Relaxed structures: FeCoAs4

One point defect at a time was put into FeCoAs4: Co vacancy; As vacancy (next to 1 As, 2 Co and 1 Fe). The perfect cell has 24 atoms. Its lattice was held, and the atoms relaxed.

A neutral Co vacancy in FeCoAs4 (P2/m), 24-atom cell, spin-polarized, relaxed in PBEsol:
{"group": "C2/m", "cell": {"a": 10.355, "b": 11.688, "c": 7.825, "beta": 131.35}, "sites": [["As", "4i", 0.219, 0.5, 0.1265], ["As", "4i", 0.23, 0, 0.1419], ["As", "8j", 0.0849, 0.1165, 0.3626], ["As", "8j", 0.0922, 0.3737, 0.3633], ["As", "8j", 0.2287, 0.2483, 0.1393], ["Co", "2d", 0, 0.5, 0.5], ["Co", "4h", 0, 0.2508, 0.5], ["Fe", "4g", 0, 0.1204, 0], ["Fe", "4g", 0, 0.3691, 0]]}

A neutral As vacancy (next to 1 As, 2 Co and 1 Fe) in FeCoAs4 (P2/m), 24-atom cell, spin-polarized, relaxed in PBEsol:
23
Lattice="-5.1773 5.8441 -0.0002 -5.1773 -5.8441 -0.0002 5.1693 0 5.8739" pbc="T T T"
As -6.824 -1.452 0.842
As -1.644 -1.471 0.792
As -6.824 1.452 0.842
As -1.644 1.471 0.792
As -4.24 -3.083 2.115
As -4.163 0 2.121
As -4.24 3.083 2.115
Co -2.592 -1.598 2.93
Co -2.592 1.598 2.93
Co -2.508 -4.339 2.966
Co -2.508 4.339 2.966
As -6.106 0 3.726
As -0.903 -2.926 3.754
As -0.903 2.926 3.754
As -1.25 0 3.874
As 1.641 -1.455 5.03
As 1.641 1.455 5.03
As -3.554 -1.486 5.069
As -3.554 1.486 5.069
Fe -5.205 0 5.815
Fe -0.016 0 5.83
Fe -0.007 -2.876 5.873
Fe -0.007 2.876 5.873
